Relaxed structures: MoFeGa2Ge2

In MoFeGa2Ge2, a fraction x of the Mo atoms was replaced by W. Every composition used one cell of 12 atoms with 2 of these sites, and the atoms and the lattice relaxed.

MoFeGa2Ge2 (P-4m2), spin-polarized, relaxed in LDA (GPAW):
{"group": "P-4m2", "cell": {"a": 3.971, "c": 5.776}, "sites": [["Fe", "1b", 0.5, 0.5, 0], ["Ga", "2g", 0, 0.5, 0.2964], ["Ge", "2g", 0, 0.5, 0.7242], ["Mo", "1a", 0, 0, 0]]}

WFeGa2Ge2 (P-4m2), spin-polarized, relaxed in LDA (GPAW):
{"group": "P-4m2", "cell": {"a": 3.978, "c": 5.792}, "sites": [["Fe", "1b", 0.5, 0.5, 0], ["Ga", "2g", 0, 0.5, 0.2975], ["Ge", "2g", 0, 0.5, 0.7232], ["W", "1a", 0, 0, 0]]}
